Relaxed structures: Hf2ZrAl

The amount of Ti in Hf2ZrAl was varied, by putting it in place of one Al atom in cells of 32 and 16 atoms. In each cell the atoms and the lattice relaxed.

Ti substituting for Al in Hf2ZrAl (Pmm2), 12.5% Ti, relaxed in PBEsol (VASP):
{"group": "Imm2", "cell": {"a": 9.877, "b": 12.419, "c": 10.612}, "sites": [["Al", "2a", 0, 0, 0.4997], ["Al", "2b", 0, 0.5, 0.0025], ["Al", "2b", 0, 0.5, 0.5042], ["Al", "4d", 0, 0.2467, 0.0046], ["Al", "4d", 0, 0.2497, 0.5028], ["Hf", "4c", 0.2488, 0, 0.3288], ["Hf", "4c", 0.2492, 0, 0.8318], ["Hf", "8e", 0.2471, 0.2473, 0.8335], ["Hf", "8e", 0.2486, 0.3727, 0.5777], ["Hf", "8e", 0.2496, 0.3762, 0.0717], ["Ti", "2a", 0, 0, 0.005], ["Zr", "4d", 0, 0.1239, 0.753], ["Zr", "4d", 0, 0.1279, 0.2575], ["Zr", "4d", 0, 0.3742, 0.759], ["Zr", "4d", 0, 0.3755, 0.2578]]}

Ti substituting for Al in Hf2ZrAl (Pmm2), 25% Ti, relaxed in PBEsol (VASP):
{"group": "Fmm2", "cell": {"a": 9.85, "b": 12.455, "c": 10.635}, "sites": [["Al", "4a", 0, 0, 0.5], ["Al", "8c", 0, 0.2472, 0.0034], ["Hf", "8b", 0.25, 0.25, 0.3369], ["Hf", "8d", 0.2493, 0, 0.3302], ["Hf", "16e", 0.2485, 0.1257, 0.5759], ["Ti", "4a", 0, 0, 0.0018], ["Zr", "8c", 0, 0.1248, 0.7542], ["Zr", "8c", 0, 0.1276, 0.2559]]}
